Relaxed structures: GeSiO4

In GeSiO4, every Ge atom was replaced by Zr or Sn. Each began in the structure of GeSiO4, and the atoms and the lattice relaxed within its symmetry.

SnSiO4 (P21), held on the lattice of GeSiO4, relaxed in PBEsol (VASP):
{"group": "P2_1", "cell": {"a": 4.999, "b": 5.038, "c": 7.036, "beta": 90.21}, "sites": [["O", "2a", 0.0321, 0.2945, 0.608], ["O", "2a", 0.0835, 0.3009, 0.1267], ["O", "2a", 0.4681, 0.7555, 0.6828], ["O", "2a", 0.4763, 0.639, 0.0552], ["Si", "2a", 0.4063, 0.3334, 0.1093], ["Sn", "2a", 0.0895, 0.6768, 0.6427]]}
